Relaxed structures: Ag4SnSb

In Ag4SnSb, every Sb atom was replaced by In or Bi. Each began in the structure of Ag4SnSb, and the atoms and the lattice relaxed within its symmetry.

Ag4SnSb (P4/mmm), relaxed in rMS-RPBEl (VASP):
{"group": "P4/mmm", "cell": {"a": 3.732, "c": 8.62}, "sites": [["Ag", "2g", 0, 0, 0.3317], ["Ag", "2h", 0.5, 0.5, 0.167], ["Sb", "1d", 0.5, 0.5, 0.5], ["Sn", "1a", 0, 0, 0]]}

Ag4SnIn (P4/mmm), unstable to distortion according to a learned potential, relaxed in PBEsol (our DFT code):
{"group": "P4/mmm", "cell": {"a": 3.584, "c": 8.81}, "sites": [["Ag", "2g", 0, 0, 0.3304], ["Ag", "2h", 0.5, 0.5, 0.1729], ["In", "1d", 0.5, 0.5, 0.5], ["Sn", "1a", 0, 0, 0]]}

Ag4SnIn (P4/mmm), unstable to distortion according to a learned potential, relaxed in AM05 (VASP):
{"group": "P4/mmm", "cell": {"a": 3.576, "c": 8.836}, "sites": [["Ag", "2g", 0, 0, 0.3302], ["Ag", "2h", 0.5, 0.5, 0.1727], ["In", "1d", 0.5, 0.5, 0.5], ["Sn", "1a", 0, 0, 0]]}

Ag4SnIn (P4/mmm), unstable to distortion according to a learned potential, relaxed in r2SCAN+SOC (our DFT code):
{"group": "P4/mmm", "cell": {"a": 3.629, "c": 8.888}, "sites": [["Ag", "2g", 0, 0, 0.3306], ["Ag", "2h", 0.5, 0.5, 0.1733], ["In", "1d", 0.5, 0.5, 0.5], ["Sn", "1a", 0, 0, 0]]}

Ag4SnIn (P4/mmm), unstable to distortion according to a learned potential, relaxed in HSE06 (our DFT code):
{"group": "P4/mmm", "cell": {"a": 3.651, "c": 8.928}, "sites": [["Ag", "2g", 0, 0, 0.3312], ["Ag", "2h", 0.5, 0.5, 0.1733], ["In", "1d", 0.5, 0.5, 0.5], ["Sn", "1a", 0, 0, 0]]}

Ag4SnBi (P4/mmm), unstable to distortion according to a learned potential, relaxed in PBEsol (our DFT code):
{"group": "P4/mmm", "cell": {"a": 3.63, "c": 9.148}, "sites": [["Ag", "2g", 0, 0, 0.3137], ["Ag", "2h", 0.5, 0.5, 0.1631], ["Bi", "1d", 0.5, 0.5, 0.5], ["Sn", "1a", 0, 0, 0]]}

Ag4SnBi (P4/mmm), unstable to distortion according to a learned potential, relaxed in AM05 (VASP):
{"group": "P4/mmm", "cell": {"a": 3.626, "c": 9.161}, "sites": [["Ag", "2g", 0, 0, 0.3138], ["Ag", "2h", 0.5, 0.5, 0.1629], ["Bi", "1d", 0.5, 0.5, 0.5], ["Sn", "1a", 0, 0, 0]]}

Ag4SnBi (P4/mmm), unstable to distortion according to a learned potential, relaxed in r2SCAN+SOC (our DFT code):
{"group": "P4/mmm", "cell": {"a": 3.714, "c": 9.13}, "sites": [["Ag", "2g", 0, 0, 0.313], ["Ag", "2h", 0.5, 0.5, 0.1621], ["Bi", "1d", 0.5, 0.5, 0.5], ["Sn", "1a", 0, 0, 0]]}

Ag4SnBi (P4/mmm), unstable to distortion according to a learned potential, relaxed in rMS-RPBEl (VASP):
{"group": "P4/mmm", "cell": {"a": 3.674, "c": 9.201}, "sites": [["Ag", "2g", 0, 0, 0.3148], ["Ag", "2h", 0.5, 0.5, 0.162], ["Bi", "1d", 0.5, 0.5, 0.5], ["Sn", "1a", 0, 0, 0]]}

Ag4SnBi (P4/mmm), unstable to distortion according to a learned potential, relaxed in HSE06 (our DFT code):
{"group": "P4/mmm", "cell": {"a": 3.622, "c": 9.656}, "sites": [["Ag", "2g", 0, 0, 0.311], ["Ag", "2h", 0.5, 0.5, 0.1642], ["Bi", "1d", 0.5, 0.5, 0.5], ["Sn", "1a", 0, 0, 0]]}
